Computed properties of Zr2SnWS6Se2 (Cm)

This crystal was built from ZrSnS3Se (Pm; itself made from SnS2 by substitution) by replacing 50% of the Sn by W in an ordered pattern.

Method
We optimised the atoms and lattice with plane-wave r2SCAN+rVV10 in VASP, keeping the symmetry. For comparison we relaxed it with rev-vdW-DF2 (VASP).

Computing times, on virtual CPUs of a shared Intel Xeon server
Method | k-points | One run
r2SCAN+rVV10 (VASP) | 6×6×6 | 4.9 min on 16 CPUs
rev-vdW-DF2 (VASP) | 6×6×6 | 3.2 min on 12 CPUs
TASK (VASP) | 6×6×6 | 5.2 min on 6 CPUs
One run is the wall time to compute the 12-atom cell from scratch, at fixed geometry with those k-points, plus any analysis of its bands, orbitals and charges, which differs between methods.

The formation energy's elemental references include the S8 molecule. The density of states is a broadened average over interpolated bands, and can be 20% or more from the value at the Fermi level itself.

Structure
The crystal is monoclinic (Cm). Its primitive cell in extended XYZ format, in Å:
12
Lattice="-5.9022 3.693 -0.051 5.9022 3.693 0.051 -0.0554 -3.693 -6.2747" pbc="T T T"
S -1.392 -0.128 -2.128
S -1.392 3.821 -2.128
S 1.482 5.539 -1.153
S 1.487 1.846 -0.989
S 1.361 3.804 -4.092
S 1.361 -0.111 -4.092
Se -1.666 1.846 -5.351
Se -1.61 -1.846 -5.135
Zr -5.804 3.694 -0.062
Zr 0.098 3.692 -0.011
W -0.021 5.539 -3.123
Sn -0.083 1.846 -3.161

Properties
Method | Formation energy (eV/atom) | Volume per atom (Å³) | Density of states within 0.4 eV of E_F (states/eV per atom)
r2SCAN+rVV10 | −1.091 | 22.79 | 0.35
rev-vdW-DF2 | −1.000 | 22.47 | 0.37

It has no band gap in r2SCAN+rVV10.